Relaxed structures: Ni2In3

In Ni2In3, every In atom was replaced by Cu or Sn. Each began in the structure of Ni2In3, and the atoms and the lattice relaxed within its symmetry.

Ni2In3 (P-3m1), relaxed in vdW-DF2 (VASP):
{"group": "P-3m1", "cell": {"a": 4.6, "c": 5.533}, "sites": [["In", "1a", 0, 0, 0], ["In", "2d", "1/3", "2/3", 0.6464], ["Ni", "2d", "1/3", "2/3", 0.1438]]}

Ni2Cu3 (P-3m1), unstable to distortion according to a learned potential, relaxed in r2SCAN+rVV10 (our DFT code):
{"group": "P-3m1", "cell": {"a": 3.862, "c": 4.73}, "sites": [["Cu", "1a", 0, 0, 0], ["Cu", "2d", "1/3", "2/3", 0.6363], ["Ni", "2d", "1/3", "2/3", 0.1398]]}

Ni2Cu3 (P-3m1), unstable to distortion according to a learned potential, relaxed in HSE06 (our DFT code):
{"group": "P-3m1", "cell": {"a": 3.915, "c": 4.804}, "sites": [["Cu", "1a", 0, 0, 0], ["Cu", "2d", "1/3", "2/3", 0.6377], ["Ni", "2d", "1/3", "2/3", 0.1383]]}

Ni2Sn3 (P-3m1), unstable to distortion according to a learned potential, relaxed in r2SCAN (our DFT code):
{"group": "P-3m1", "cell": {"a": 4.263, "c": 6.002}, "sites": [["Ni", "2d", "1/3", "2/3", 0.1984], ["Sn", "1a", 0, 0, 0], ["Sn", "2d", "1/3", "2/3", 0.6561]]}

Ni2Sn3 (P-3m1), unstable to distortion according to a learned potential, relaxed in vdW-DF2 (VASP):
{"group": "P-3m1", "cell": {"a": 4.407, "c": 6.693}, "sites": [["Ni", "2d", "1/3", "2/3", 0.2202], ["Sn", "1a", 0, 0, 0], ["Sn", "2d", "1/3", "2/3", 0.6564]]}

Ni2Sn3 (P-3m1), unstable to distortion according to a learned potential, relaxed in r2SCAN+rVV10 (our DFT code):
{"group": "P-3m1", "cell": {"a": 4.254, "c": 5.935}, "sites": [["Ni", "2d", "1/3", "2/3", 0.1948], ["Sn", "1a", 0, 0, 0], ["Sn", "2d", "1/3", "2/3", 0.6561]]}

Ni2Sn3 (P-3m1), unstable to distortion according to a learned potential, relaxed in HSE06 (our DFT code):
{"group": "P-3m1", "cell": {"a": 4.274, "c": 5.913}, "sites": [["Ni", "2d", "1/3", "2/3", 0.1924], ["Sn", "1a", 0, 0, 0], ["Sn", "2d", "1/3", "2/3", 0.6573]]}

Ni2Sn3 (P-3m1), held on the lattice of Ni2In3, relaxed in r2SCAN+rVV10 (our DFT code):
{"group": "P-3m1", "cell": {"a": 4.353, "c": 5.289}, "sites": [["Ni", "2d", "1/3", "2/3", 0.167], ["Sn", "1a", 0, 0, 0], ["Sn", "2d", "1/3", "2/3", 0.6574]]}

Ni2Sn3 (P-3m1), held on the lattice of Ni2In3, relaxed in HSE06 (our DFT code):
{"group": "P-3m1", "cell": {"a": 4.384, "c": 5.287}, "sites": [["Ni", "2d", "1/3", "2/3", 0.164], ["Sn", "1a", 0, 0, 0], ["Sn", "2d", "1/3", "2/3", 0.6572]]}
